Relaxed structures: PtNiCuAl3

A uniaxial stress strained PtNiCuAl3 along [1-100]. Positive strain is tensile. The atoms and the rest of the lattice relaxed, so that the only stress is the imposed one.

PtNiCuAl3 (P3m1), relaxed in SOGGA11 (VASP):
{"group": "P3m1", "cell": {"a": 4.256, "c": 5.238}, "sites": [["Al", "1a", 0, 0, 0.5008], ["Al", "1b", "1/3", "2/3", 0.1647], ["Al", "1c", "2/3", "1/3", 0.8345], ["Cu", "1c", "2/3", "1/3", 0.3182], ["Ni", "1a", 0, 0, 0.0124], ["Pt", "1b", "1/3", "2/3", 0.6694]]}

PtNiCuAl3 (P3m1), relaxed in LDA (GPAW):
{"group": "P3m1", "cell": {"a": 4.147, "c": 5.106}, "sites": [["Al", "1a", 0, 0, 0.4883], ["Al", "1b", "1/3", "2/3", 0.1633], ["Al", "1c", "2/3", "1/3", 0.8491], ["Cu", "1c", "2/3", "1/3", 0.3319], ["Ni", "1a", 0, 0, 0], ["Pt", "1b", "1/3", "2/3", 0.6675]]}

PtNiCuAl3 (P3m1), relaxed in r2SCAN+rVV10 (our DFT code):
{"group": "P3m1", "cell": {"a": 4.177, "c": 5.142}, "sites": [["Al", "1a", 0, 0, 0.4898], ["Al", "1b", "1/3", "2/3", 0.1637], ["Al", "1c", "2/3", "1/3", 0.8472], ["Cu", "1c", "2/3", "1/3", 0.3297], ["Ni", "1a", 0, 0, 0.0017], ["Pt", "1b", "1/3", "2/3", 0.6679]]}

PtNiCuAl3 (P3m1), relaxed in vdW-DF-C09 (SIESTA):
{"group": "P3m1", "cell": {"a": 4.206, "c": 5.18}, "sites": [["Al", "1a", 0, 0, 0.4905], ["Al", "1b", "1/3", "2/3", 0.163], ["Al", "1c", "2/3", "1/3", 0.8466], ["Cu", "1c", "2/3", "1/3", 0.3288], ["Ni", "1a", 0, 0, 0.0039], ["Pt", "1b", "1/3", "2/3", 0.6672]]}

PtNiCuAl3 (P3m1), -2.4% uniaxial strain along [1-100], relaxed in r2SCAN (our DFT code):
{"group": "Cm", "cell": {"a": 7.079, "b": 4.24, "c": 5.176, "beta": 91.46}, "sites": [["Al", "2a", 0.168, 0.5, 0.1531], ["Al", "2a", 0.3322, 0, 0.8365], ["Al", "2a", 0.4999, 0.5, 0.5099], ["Cu", "2a", 0.1663, 0.5, 0.6726], ["Ni", "2a", 0.499, 0.5, 0.996], ["Pt", "2a", 0.3347, 0, 0.3319]]}

PtNiCuAl3 (P3m1), -2.4% uniaxial strain along [1-100], relaxed in PBEsol (our DFT code):
{"group": "Cm", "cell": {"a": 7.071, "b": 4.237, "c": 5.168, "beta": 91.5}, "sites": [["Al", "2a", 0.168, 0.5, 0.1525], ["Al", "2a", 0.3321, 0, 0.8367], ["Al", "2a", 0.4999, 0.5, 0.5102], ["Cu", "2a", 0.1662, 0.5, 0.6708], ["Ni", "2a", 0.4989, 0.5, 0.9976], ["Pt", "2a", 0.3349, 0, 0.3322]]}

PtNiCuAl3 (P3m1), -2.4% uniaxial strain along [1-100], relaxed in r2SCAN+rVV10 (our DFT code):
{"group": "Cm", "cell": {"a": 7.062, "b": 4.229, "c": 5.164, "beta": 91.44}, "sites": [["Al", "2a", 0.1679, 0.5, 0.1526], ["Al", "2a", 0.3322, 0, 0.8365], ["Al", "2a", 0.4998, 0.5, 0.5104], ["Cu", "2a", 0.1663, 0.5, 0.6716], ["Ni", "2a", 0.499, 0.5, 0.997], ["Pt", "2a", 0.3347, 0, 0.332]]}

PtNiCuAl3 (P3m1), -2.4% uniaxial strain along [1-100], relaxed in HSE06 (our DFT code):
{"group": "Cm", "cell": {"a": 7.102, "b": 4.251, "c": 5.172, "beta": 91.16}, "sites": [["Al", "2a", 0.1681, 0.5, 0.1522], ["Al", "2a", 0.3321, 0, 0.8393], ["Al", "2a", 0.4999, 0.5, 0.5085], ["Cu", "2a", 0.1663, 0.5, 0.6673], ["Ni", "2a", 0.4989, 0.5, 0.998], ["Pt", "2a", 0.3348, 0, 0.3348]]}

PtNiCuAl3 (P3m1), -1.2% uniaxial strain along [1-100], relaxed in r2SCAN (our DFT code):
{"group": "Cm", "cell": {"a": 7.165, "b": 4.217, "c": 5.163, "beta": 90.88}, "sites": [["Al", "2a", 0, 0, 0.5098], ["Al", "2a", 0.1673, 0.5, 0.1532], ["Al", "2a", 0.3327, 0, 0.8364], ["Cu", "2a", 0.1665, 0.5, 0.6718], ["Ni", "2a", 0.4994, 0.5, 0.9968], ["Pt", "2a", 0.3342, 0, 0.332]]}

PtNiCuAl3 (P3m1), -1.2% uniaxial strain along [1-100], relaxed in PBEsol (our DFT code):
{"group": "Cm", "cell": {"a": 7.158, "b": 4.213, "c": 5.155, "beta": 90.92}, "sites": [["Al", "2a", 0, 0, 0.5103], ["Al", "2a", 0.1673, 0.5, 0.1525], ["Al", "2a", 0.3326, 0, 0.8366], ["Cu", "2a", 0.1664, 0.5, 0.6697], ["Ni", "2a", 0.4993, 0.5, 0.9986], ["Pt", "2a", 0.3343, 0, 0.3323]]}

PtNiCuAl3 (P3m1), -1.2% uniaxial strain along [1-100], relaxed in r2SCAN+rVV10 (our DFT code):
{"group": "Cm", "cell": {"a": 7.148, "b": 4.206, "c": 5.151, "beta": 90.84}, "sites": [["Al", "2a", 0.1673, 0.5, 0.1527], ["Al", "2a", 0.3327, 0, 0.8364], ["Al", "2a", 0.5, 0.5, 0.5104], ["Cu", "2a", 0.1665, 0.5, 0.6707], ["Ni", "2a", 0.4994, 0.5, 0.9979], ["Pt", "2a", 0.3342, 0, 0.332]]}

PtNiCuAl3 (P3m1), +1.2% uniaxial strain along [1-100], relaxed in r2SCAN (our DFT code):
{"group": "Cm", "cell": {"a": 7.34, "b": 4.154, "c": 5.149, "beta": 91.01}, "sites": [["Al", "2a", 0, 0, 0.5092], ["Al", "2a", 0.1659, 0.5, 0.8364], ["Al", "2a", 0.3341, 0, 0.1538], ["Cu", "2a", 0.3328, 0, 0.6716], ["Ni", "2a", 0.4997, 0.5, 0.9968], ["Pt", "2a", 0.1676, 0.5, 0.3321]]}

PtNiCuAl3 (P3m1), +1.2% uniaxial strain along [1-100], relaxed in PBEsol (our DFT code):
{"group": "Cm", "cell": {"a": 7.332, "b": 4.149, "c": 5.141, "beta": 91.04}, "sites": [["Al", "2a", 0.1658, 0.5, 0.8365], ["Al", "2a", 0.3341, 0, 0.1531], ["Al", "2a", 0.5, 0.5, 0.5098], ["Cu", "2a", 0.3326, 0, 0.6696], ["Ni", "2a", 0.4998, 0.5, 0.9987], ["Pt", "2a", 0.1677, 0.5, 0.3324]]}

PtNiCuAl3 (P3m1), +1.2% uniaxial strain along [1-100], relaxed in r2SCAN+rVV10 (our DFT code):
{"group": "Cm", "cell": {"a": 7.322, "b": 4.146, "c": 5.136, "beta": 90.96}, "sites": [["Al", "2a", 0.1659, 0.5, 0.8363], ["Al", "2a", 0.3341, 0, 0.1533], ["Al", "2a", 0.5, 0.5, 0.5098], ["Cu", "2a", 0.3328, 0, 0.6705], ["Ni", "2a", 0.4996, 0.5, 0.9979], ["Pt", "2a", 0.1676, 0.5, 0.3322]]}

PtNiCuAl3 (P3m1), +1.2% uniaxial strain along [1-100], relaxed in HSE06 (our DFT code):
{"group": "Cm", "cell": {"a": 7.364, "b": 4.175, "c": 5.143, "beta": 90.71}, "sites": [["Al", "2a", 0.0003, 0, 0.5078], ["Al", "2a", 0.1658, 0.5, 0.8393], ["Al", "2a", 0.334, 0, 0.1528], ["Cu", "2a", 0.3334, 0, 0.6661], ["Ni", "2a", 0.4986, 0.5, 0.9988], ["Pt", "2a", 0.1679, 0.5, 0.3352]]}

PtNiCuAl3 (P3m1), +2.4% uniaxial strain along [1-100], relaxed in r2SCAN (our DFT code):
{"group": "Cm", "cell": {"a": 7.427, "b": 4.128, "c": 5.144, "beta": 91.77}, "sites": [["Al", "2a", 0.1651, 0.5, 0.8365], ["Al", "2a", 0.3349, 0, 0.1545], ["Al", "2a", 0.4999, 0.5, 0.5085], ["Cu", "2a", 0.332, 0, 0.6722], ["Ni", "2a", 0.4997, 0.5, 0.996], ["Pt", "2a", 0.1684, 0.5, 0.3323]]}

PtNiCuAl3 (P3m1), +2.4% uniaxial strain along [1-100], relaxed in PBEsol (our DFT code):
{"group": "Cm", "cell": {"a": 7.419, "b": 4.12, "c": 5.137, "beta": 91.9}, "sites": [["Al", "2a", 0.1649, 0.5, 0.8367], ["Al", "2a", 0.335, 0, 0.1538], ["Al", "2a", 0.4999, 0.5, 0.5089], ["Cu", "2a", 0.3316, 0, 0.6703], ["Ni", "2a", 0.4998, 0.5, 0.9977], ["Pt", "2a", 0.1687, 0.5, 0.3326]]}

PtNiCuAl3 (P3m1), +2.4% uniaxial strain along [1-100], relaxed in SOGGA11 (VASP):
{"group": "Cm", "cell": {"a": 7.55, "b": 4.19, "c": 5.226, "beta": 92.09}, "sites": [["Al", "2a", 0.0005, 0, 0.4989], ["Al", "2a", 0.1642, 0.5, 0.8352], ["Al", "2a", 0.3352, 0, 0.1658], ["Cu", "2a", 0.3308, 0, 0.6814], ["Ni", "2a", 0.4999, 0.5, 0.9879], ["Pt", "2a", 0.1695, 0.5, 0.3308]]}

PtNiCuAl3 (P3m1), +2.4% uniaxial strain along [1-100], relaxed in LDA (GPAW):
{"group": "Cm", "cell": {"a": 7.357, "b": 4.086, "c": 5.096, "beta": 91.82}, "sites": [["Al", "2a", 0.1649, 0.5, 0.8369], ["Al", "2a", 0.3351, 0, 0.1523], ["Al", "2a", 0.4998, 0.5, 0.5103], ["Cu", "2a", 0.3316, 0, 0.6694], ["Ni", "2a", 0.4999, 0.5, 0.9984], ["Pt", "2a", 0.1686, 0.5, 0.3328]]}

PtNiCuAl3 (P3m1), +2.4% uniaxial strain along [1-100], relaxed in r2SCAN+rVV10 (our DFT code):
{"group": "Cm", "cell": {"a": 7.409, "b": 4.119, "c": 5.131, "beta": 91.73}, "sites": [["Al", "2a", 0.1651, 0.5, 0.8364], ["Al", "2a", 0.3349, 0, 0.154], ["Al", "2a", 0.4999, 0.5, 0.509], ["Cu", "2a", 0.3321, 0, 0.6711], ["Ni", "2a", 0.4996, 0.5, 0.9971], ["Pt", "2a", 0.1684, 0.5, 0.3323]]}

PtNiCuAl3 (P3m1), +2.4% uniaxial strain along [1-100], relaxed in HSE06 (our DFT code):
{"group": "Cm", "cell": {"a": 7.452, "b": 4.148, "c": 5.137, "beta": 91.52}, "sites": [["Al", "2a", 0.0006, 0, 0.5073], ["Al", "2a", 0.1646, 0.5, 0.8392], ["Al", "2a", 0.3348, 0, 0.1535], ["Cu", "2a", 0.3329, 0, 0.6664], ["Ni", "2a", 0.4978, 0.5, 0.9987], ["Pt", "2a", 0.1693, 0.5, 0.335]]}

PtNiCuAl3 (P3m1), +2.4% uniaxial strain along [1-100], relaxed in vdW-DF-C09 (SIESTA):
{"group": "Cm", "cell": {"a": 7.46, "b": 4.146, "c": 5.166, "beta": 91.73}, "sites": [["Al", "2a", 0.1651, 0.5, 0.8373], ["Al", "2a", 0.3348, 0, 0.1535], ["Al", "2a", 0.4999, 0.5, 0.5091], ["Cu", "2a", 0.3327, 0, 0.6694], ["Ni", "2a", 0.4992, 0.5, 0.9973], ["Pt", "2a", 0.1682, 0.5, 0.3334]]}

PtNiCuAl3 (P3m1), +2.4% uniaxial strain along [1-100], other dimensions held, relaxed in r2SCAN (our DFT code):
{"group": "Cm", "cell": {"a": 7.426, "b": 4.187, "c": 5.155, "beta": 90.0}, "sites": [["Al", "2a", 0.1656, 0.5, 0.8362], ["Al", "2a", 0.3349, 0, 0.1551], ["Al", "2a", 0.4995, 0.5, 0.5081], ["Cu", "2a", 0.3322, 0, 0.6722], ["Ni", "2a", 0.0001, 0, 0.9964], ["Pt", "2a", 0.1677, 0.5, 0.332]]}

PtNiCuAl3 (P3m1), +2.4% uniaxial strain along [1-100], other dimensions held, relaxed in PBEsol (our DFT code):
{"group": "Cm", "cell": {"a": 7.418, "b": 4.183, "c": 5.146, "beta": 90.0}, "sites": [["Al", "2a", 0.1655, 0.5, 0.8363], ["Al", "2a", 0.335, 0, 0.1542], ["Al", "2a", 0.4994, 0.5, 0.5087], ["Cu", "2a", 0.3317, 0, 0.6699], ["Ni", "2a", 0.0005, 0, 0.9986], ["Pt", "2a", 0.1678, 0.5, 0.3322]]}

PtNiCuAl3 (P3m1), +2.4% uniaxial strain along [1-100], other dimensions held, relaxed in r2SCAN+rVV10 (our DFT code):
{"group": "Cm", "cell": {"a": 7.408, "b": 4.177, "c": 5.142, "beta": 90.0}, "sites": [["Al", "2a", 0.1656, 0.5, 0.8361], ["Al", "2a", 0.3349, 0, 0.1545], ["Al", "2a", 0.4995, 0.5, 0.5087], ["Cu", "2a", 0.3321, 0, 0.671], ["Ni", "2a", 0.0003, 0, 0.9976], ["Pt", "2a", 0.1677, 0.5, 0.332]]}

PtNiCuAl3 (P3m1), +2.4% uniaxial strain along [1-100], other dimensions held, relaxed in HSE06 (our DFT code):
{"group": "Cm", "cell": {"a": 7.452, "b": 4.201, "c": 5.152, "beta": 90.0}, "sites": [["Al", "2a", 0.1654, 0.5, 0.8395], ["Al", "2a", 0.3348, 0, 0.1539], ["Al", "2a", 0.4999, 0.5, 0.5065], ["Cu", "2a", 0.3327, 0, 0.6667], ["Ni", "2a", 0.4989, 0.5, 0.9981], ["Pt", "2a", 0.1683, 0.5, 0.3354]]}
